Relaxed structures from a DFT study of In2O3 (Ia-3) with Sn on 3.12% of the In sites (9.5×10²⁰ cm⁻³); periodic array of neutral dopants, site beside 6 O, at the undoped r2SCAN lattice

They can include metastable forms, forms that only their symmetry keeps from distorting, and reference structures, such as a clean host or a free molecule. Many lattices were held, and may come from another functional.

A doped cell (31 In, 48 O and 1 Sn atoms), relaxed in r2SCAN on the undoped crystal's lattice:
80
Lattice="10.1568 0 0 0 10.1568 0 0 0 10.1568" pbc="T T T"
In 0.002 0.005 0.006
In 7.601 2.189 0.002
In 2.542 2.872 0.005
In 0.009 5.071 0.011
In 5.077 5.066 0.006
In 7.616 7.281 0.012
In 2.544 7.955 0
In 5.073 10.149 0.003
O 3.654 1.336 0.972
O 6.506 3.735 0.978
O 1.426 6.415 0.964
O 8.734 8.817 0.966
O 9.179 1.435 1.335
O 0.965 3.65 1.339
O 6.051 6.498 1.322
O 4.107 8.728 1.337
O 6.413 0.965 1.425
O 3.738 4.102 1.428
O 8.82 6.045 1.408
O 1.34 9.186 1.424
In 5.077 2.536 2.205
In 0.004 7.623 2.196
In 2.879 0 2.539
In 7.955 0 2.539
In 2.202 5.078 2.539
In 7.28 5.078 2.539
In 0.004 2.534 2.882
In 5.077 7.621 2.873
O 3.738 6.055 3.65
O 1.34 0.971 3.654
O 4.107 1.429 3.741
O 8.82 4.112 3.671
O 0.965 6.507 3.74
O 9.179 8.722 3.744
O 6.413 9.192 3.653
O 6.051 3.659 3.756
O 8.734 1.34 4.112
O 1.426 3.742 4.115
O 6.506 6.422 4.101
O 3.654 8.821 4.106
In 5.073 0.008 5.076
In 2.544 2.201 5.078
In 7.616 2.875 5.066
In 0.009 5.086 5.067
In 5.077 5.09 5.072
In 2.542 7.285 5.073
In 7.601 7.968 5.076
In 0.002 10.152 5.072
O 6.499 1.364 6.057
O 3.684 3.74 6.052
O 8.659 6.374 6.103
O 1.424 8.82 6.05
O 0.957 1.436 6.41
O 4.105 6.502 6.417
O 6.044 8.746 6.417
O 3.731 0.973 6.504
O 9.164 3.714 6.468
O 6.471 4.148 6.547
O 1.325 6.053 6.502
O 8.815 9.168 6.503
In 5.071 2.53 7.288
In 0.01 7.629 7.275
In 2.196 0 7.618
In 7.278 0 7.618
In 2.878 5.078 7.618
Sn 7.97 5.078 7.618
In 5.071 7.627 7.947
In 0.01 2.528 7.96
O 8.815 0.989 8.732
O 1.325 4.104 8.733
O 6.471 6.008 8.688
O 3.731 9.184 8.731
O 6.044 1.411 8.818
O 4.105 3.655 8.818
O 9.164 6.443 8.767
O 0.957 8.721 8.825
O 8.659 3.782 9.132
O 1.424 1.337 9.185
O 3.684 6.417 9.183
O 6.499 8.793 9.178

A doped cell (31 In, 48 O and 1 Sn atoms), relaxed in r2SCAN on the undoped crystal's lattice:
80
Lattice="10.1568 0 0 0 10.1568 0 0 0 10.1568" pbc="T T T"
Sn 0 0 0
In 5.079 0 0
In 7.609 2.201 0.003
In 2.545 2.889 0.016
In 0 5.078 0
In 5.078 5.078 0
O 8.782 8.853 0.896
O 3.668 1.346 0.966
O 6.51 3.743 0.972
O 1.42 6.446 0.974
O 9.26 1.375 1.304
O 0.966 3.668 1.346
O 6.047 6.514 1.334
O 4.083 8.74 1.345
O 6.446 0.974 1.42
O 3.738 4.115 1.43
O 8.811 6.074 1.417
O 1.304 9.261 1.375
In 5.084 2.548 2.202
In 0.003 7.609 2.201
In 2.889 0.016 2.545
In 2.202 5.084 2.548
In 7.276 5.088 2.541
In 7.956 10.154 2.548
In 0.016 2.545 2.889
In 5.069 7.616 2.881
O 8.823 4.11 3.643
O 6.414 9.184 3.647
O 1.347 0.966 3.668
O 4.115 1.43 3.739
O 6.053 3.659 3.737
O 3.737 6.053 3.659
O 0.972 6.51 3.743
O 9.183 8.736 3.711
O 8.74 1.345 4.082
O 1.43 3.739 4.115
O 6.498 6.42 4.104
O 3.643 8.823 4.109
In 0 0 5.078
In 5.079 0 5.078
In 2.548 2.203 5.084
In 7.616 2.881 5.068
In 0 5.078 5.078
In 5.078 5.078 5.078
In 2.541 7.276 5.088
In 7.609 7.955 5.072
O 6.514 1.334 6.047
O 8.727 6.418 6.042
O 3.659 3.737 6.053
O 1.417 8.812 6.074
O 0.975 1.42 6.446
O 9.184 3.647 6.414
O 4.104 6.498 6.42
O 6.042 8.727 6.418
O 3.744 0.973 6.51
O 6.42 4.104 6.498
O 1.334 6.047 6.514
O 8.811 9.191 6.489
In 5.088 2.541 7.276
In 10.141 7.612 7.268
In 2.201 0.003 7.609
In 2.88 5.068 7.616
In 7.954 5.072 7.608
In 7.268 10.141 7.612
In 10.154 2.548 7.956
In 5.073 7.608 7.954
O 1.345 4.082 8.74
O 6.418 6.042 8.727
O 3.711 9.182 8.736
O 8.854 0.896 8.782
O 6.075 1.417 8.812
O 4.11 3.642 8.823
O 9.191 6.489 8.811
O 0.897 8.782 8.853
O 8.736 3.711 9.183
O 3.647 6.413 9.184
O 6.489 8.811 9.191
O 1.375 1.304 9.261
In 7.612 7.268 10.14
In 2.549 7.956 10.154
